Hexagonal CoPt from first principles

This crystal was built from NiPt (P-6m2; itself made from Ni by substitution) by replacing Ni by Co.

Method
Structure relaxed by PBEsol in the program VASP. Also run on that structure: r2SCAN (VASP). Relaxed separately: the machine-learned potential MACE-MPA-0.

Computing times, on virtual CPUs of a shared server
Method | k-points | One run
PBEsol (VASP) | 16×16×9 | 89 s on 1 CPU
r2SCAN (VASP) | 16×16×9 | 8.1 min on 1 CPU
MACE-MPA-0 | n/a | under 1 s on 1 CPU
One run is the wall time to compute the 2-atom cell from scratch, at fixed geometry with those k-points, plus any analysis of its bands, orbitals and charges, which differs between methods.

The density of states is a broadened average over interpolated bands, and can be 20% or more from the value at the Fermi level itself. The Fermi velocity is from interpolated bands, which at times puts it 10 to 20% too low. Bulk CoPt was computed with parallel spins. At its relaxed geometry under PBEsol, the lower of two antiparallel starts ends about 145 meV per magnetic atom higher, and no other order was tried.

Structure
{"space_group": "P-6m2 (No. 187)", "abc_angstrom": [2.679, 2.679, 4.205], "angles": [90, 90, 120], "sites": [["Co", "1e", 0.6667, 0.3333, 0], ["Pt", "1b", 0, 0, 0.5]]}

Properties
Property | PBEsol | MACE-MPA-0 | r2SCAN
Formation energy (eV/atom) | −0.020 | −0.037 | n/a
Spin moment per atom (μB) | 1.09 | n/a | 1.15
Volume per atom (Å³) | 13.06 | 13.71 | n/a
Bulk modulus (GPa) | n/a | 231 | n/a
Density of states at E_F (states/eV per atom) | 0.98 | n/a | 0.85
Highest phonon at Γ (cm⁻¹) | 258 | 227 | n/a
Mean Fermi velocity (10⁵ m/s) | 3.7 | n/a | 4.2

It has no band gap in PBEsol, and the states at the Fermi level are mainly Co d and Pt d.

Stability
At 0 K, PBEsol finds no imaginary vibration at the zone centre.